Crystal record: Sn3SiC (Ima2)

Sn3SiC was built from Ge3SiC (Ima2; itself made from Ge by substitution) by replacing Ge by Sn.

Structure relaxed by r2SCAN in the program VASP. Relaxed separately: PBEsol (VASP) and the machine-learned potential PET-OMAD-S.

Computing times, on virtual CPUs of a shared Intel Xeon server
Method | k-points | One run
r2SCAN (VASP) | 8×8×8 | 2.6 min on 12 CPUs
PBEsol (VASP) | 8×8×8 | 2.4 min on 6 CPUs
PET-OMAD-S | n/a | under 1 s on 1 CPU
One run is the wall time to compute the 10-atom cell from scratch, at fixed geometry with those k-points, plus any analysis of its bands, orbitals and charges, which differs between methods.

The cell's proportions changed by 68% as it relaxed. The formation energy's elemental references include diamond-cubic C. The density of states is a broadened average over interpolated bands, and can be 20% or more from the value at the Fermi level itself.

Formation energy (eV/atom): r2SCAN gives 0.498, PBEsol gives 0.368, PET-OMAD-S gives 0.364
Volume per atom (Å³): r2SCAN gives 20.89, PBEsol gives 20.50, PET-OMAD-S gives 20.20
Bulk modulus (GPa): PET-OMAD-S gives 77
Density of states at E_F (states/eV per atom): r2SCAN gives 0.33, PBEsol gives 0.36

It has no band gap in r2SCAN.

At 0 K, PET-OMAD-S finds it unstable, with imaginary vibration in a supercell of 80 atoms (down to 81i cm⁻¹). In r2SCAN it is unstable against its elements.

The crystal is orthorhombic (Ima2). Its primitive cell in POSCAR format:
Sn3SiC
1.0
-2.8951 0 0
0 5.8002 0
1.4476 -2.9001 -12.4394
C Si Sn
2 2 6
Direct
0.68 0.3616 0.86
0.18 0.4983 0.86
0.1318 0.7076 0.7636
0.6318 0.056 0.7636
0.0241 0.5249 0.5482
0.2683 0.7722 0.0367
0.7683 0.2645 0.0367
0.8958 0.3939 0.2915
0.3958 0.8976 0.2915
0.5241 0.0233 0.5482